Relaxed structures: Sc3Ga2Al3P8

Biaxial strain was applied to Sc3Ga2Al3P8 in the (001) plane. Positive strain is tensile. Indices refer to the conventional cell of the ordered crystal (Cmm2). On the tetragonal axes of the simpler crystal in which Al and Sc aren't told apart, (001) is of the type {001}. The atoms and the rest of the lattice relaxed, so that the only stress is the imposed one.

Sc3Ga2Al3P8 (Cmm2), -1.6% biaxial strain in the (001) plane, relaxed in r2SCAN (VASP):
{"group": "Cmm2", "cell": {"a": 7.787, "b": 7.79, "c": 11.681}, "sites": [["Al", "2b", 0, 0.5, 0.9898], ["Al", "4c", 0.25, 0.25, 0.7554], ["Ga", "2a", 0, 0, 0.5182], ["Ga", "2a", 0, 0, 0.987], ["P", "4d", 0.2321, 0, 0.3838], ["P", "4d", 0.2474, 0.5, 0.8715], ["P", "4e", 0, 0.2433, 0.6398], ["P", "4e", 0, 0.2506, 0.1046], ["Sc", "2b", 0, 0.5, 0.5047], ["Sc", "4c", 0.25, 0.25, 0.245]]}

Sc3Ga2Al3P8 (Cmm2), -1.6% biaxial strain in the (001) plane, relaxed in PBEsol (VASP):
{"group": "Cmm2", "cell": {"a": 7.749, "b": 7.75, "c": 11.663}, "sites": [["Al", "2b", 0, 0.5, 0.9907], ["Al", "4c", 0.25, 0.25, 0.7552], ["Ga", "2a", 0, 0, 0.5197], ["Ga", "2a", 0, 0, 0.9875], ["P", "4d", 0.2462, 0, 0.6386], ["P", "4d", 0.2497, 0, 0.1059], ["P", "4e", 0, 0.2303, 0.3832], ["P", "4e", 0, 0.252, 0.872], ["Sc", "2b", 0, 0.5, 0.5014], ["Sc", "4c", 0.25, 0.25, 0.2454]]}

Sc3Ga2Al3P8 (Cmm2), -0.8% biaxial strain in the (001) plane, relaxed in r2SCAN (VASP):
{"group": "Cmm2", "cell": {"a": 7.85, "b": 7.854, "c": 11.582}, "sites": [["Al", "2b", 0, 0.5, 0.9899], ["Al", "4c", 0.25, 0.25, 0.7553], ["Ga", "2a", 0, 0, 0.5179], ["Ga", "2a", 0, 0, 0.9869], ["P", "4d", 0.2326, 0, 0.384], ["P", "4d", 0.2474, 0.5, 0.8713], ["P", "4e", 0, 0.2427, 0.6396], ["P", "4e", 0, 0.2507, 0.1047], ["Sc", "2b", 0, 0.5, 0.5051], ["Sc", "4c", 0.25, 0.25, 0.2452]]}

Sc3Ga2Al3P8 (Cmm2), -0.8% biaxial strain in the (001) plane, relaxed in PBEsol (VASP):
{"group": "Cmm2", "cell": {"a": 7.812, "b": 7.813, "c": 11.558}, "sites": [["Al", "2b", 0, 0.5, 0.9908], ["Al", "4c", 0.25, 0.25, 0.755], ["Ga", "2a", 0, 0, 0.5191], ["Ga", "2a", 0, 0, 0.9876], ["P", "4d", 0.2454, 0, 0.6384], ["P", "4d", 0.2497, 0, 0.106], ["P", "4e", 0, 0.2311, 0.3835], ["P", "4e", 0, 0.252, 0.8718], ["Sc", "2b", 0, 0.5, 0.5019], ["Sc", "4c", 0.25, 0.25, 0.2456]]}

Sc3Ga2Al3P8 (Cmm2), +0.8% biaxial strain in the (001) plane, relaxed in r2SCAN (VASP):
{"group": "Cmm2", "cell": {"a": 7.976, "b": 7.98, "c": 11.375}, "sites": [["Al", "2b", 0, 0.5, 0.9898], ["Al", "4c", 0.25, 0.25, 0.7548], ["Ga", "2a", 0, 0, 0.5171], ["Ga", "2a", 0, 0, 0.987], ["P", "4d", 0.2338, 0, 0.3844], ["P", "4d", 0.2474, 0.5, 0.871], ["P", "4e", 0, 0.2416, 0.6393], ["P", "4e", 0, 0.2509, 0.1051], ["Sc", "2b", 0, 0.5, 0.5058], ["Sc", "4c", 0.25, 0.25, 0.2455]]}

Sc3Ga2Al3P8 (Cmm2), +0.8% biaxial strain in the (001) plane, relaxed in PBEsol (VASP):
{"group": "Cmm2", "cell": {"a": 7.938, "b": 7.939, "c": 11.341}, "sites": [["Al", "2b", 0, 0.5, 0.9908], ["Al", "4c", 0.25, 0.25, 0.7545], ["Ga", "2a", 0, 0, 0.5179], ["Ga", "2a", 0, 0, 0.9877], ["P", "4d", 0.2437, 0, 0.638], ["P", "4d", 0.2499, 0, 0.1064], ["P", "4e", 0, 0.2328, 0.3839], ["P", "4e", 0, 0.252, 0.8715], ["Sc", "2b", 0, 0.5, 0.503], ["Sc", "4c", 0.25, 0.25, 0.246]]}

Sc3Ga2Al3P8 (Cmm2), +1.6% biaxial strain in the (001) plane, relaxed in r2SCAN (VASP):
{"group": "Cmm2", "cell": {"a": 8.04, "b": 8.044, "c": 11.268}, "sites": [["Al", "2b", 0, 0.5, 0.0102], ["Al", "4c", 0.25, 0.25, 0.2454], ["Ga", "2a", 0, 0, 0.0128], ["Ga", "2a", 0, 0, 0.4834], ["P", "4d", 0.2343, 0, 0.6154], ["P", "4d", 0.2474, 0.5, 0.1292], ["P", "4e", 0, 0.2411, 0.3609], ["P", "4e", 0, 0.251, 0.8947], ["Sc", "2b", 0, 0.5, 0.4939], ["Sc", "4c", 0.25, 0.25, 0.7543]]}

Sc3Ga2Al3P8 (Cmm2), +1.6% biaxial strain in the (001) plane, relaxed in PBEsol (VASP):
{"group": "Cmm2", "cell": {"a": 8.001, "b": 8.002, "c": 11.227}, "sites": [["Al", "2b", 0, 0.5, 0.9909], ["Al", "4c", 0.25, 0.25, 0.7542], ["Ga", "2a", 0, 0, 0.5173], ["Ga", "2a", 0, 0, 0.9877], ["P", "4d", 0.243, 0, 0.6377], ["P", "4d", 0.2499, 0, 0.1067], ["P", "4e", 0, 0.2336, 0.3842], ["P", "4e", 0, 0.252, 0.8713], ["Sc", "2b", 0, 0.5, 0.5035], ["Sc", "4c", 0.25, 0.25, 0.2462]]}

Sc3Ga2Al3P8 (Cmm2), +1.6% biaxial strain in the (001) plane, other dimensions held, relaxed in r2SCAN (VASP):
{"group": "Cmm2", "cell": {"a": 8.04, "b": 8.044, "c": 11.48}, "sites": [["Al", "2b", 0, 0.5, 0.0101], ["Al", "4c", 0.25, 0.25, 0.2452], ["Ga", "2a", 0, 0, 0.013], ["Ga", "2a", 0, 0, 0.4834], ["P", "4d", 0.2345, 0, 0.6157], ["P", "4d", 0.2472, 0.5, 0.1291], ["P", "4e", 0, 0.2414, 0.3608], ["P", "4e", 0, 0.2511, 0.8947], ["Sc", "2b", 0, 0.5, 0.4938], ["Sc", "4c", 0.25, 0.25, 0.7545]]}

Sc3Ga2Al3P8 (Cmm2), +1.6% biaxial strain in the (001) plane, other dimensions held, relaxed in PBEsol (VASP):
{"group": "Cmm2", "cell": {"a": 8.001, "b": 8.002, "c": 11.452}, "sites": [["Al", "2b", 0, 0.5, 0.9908], ["Al", "4c", 0.25, 0.25, 0.7545], ["Ga", "2a", 0, 0, 0.5171], ["Ga", "2a", 0, 0, 0.9878], ["P", "4d", 0.2433, 0, 0.6379], ["P", "4d", 0.2499, 0.5, 0.1067], ["P", "4e", 0, 0.2338, 0.3838], ["P", "4e", 0, 0.2521, 0.8715], ["Sc", "2b", 0, 0.5, 0.5037], ["Sc", "4c", 0.25, 0.25, 0.246]]}
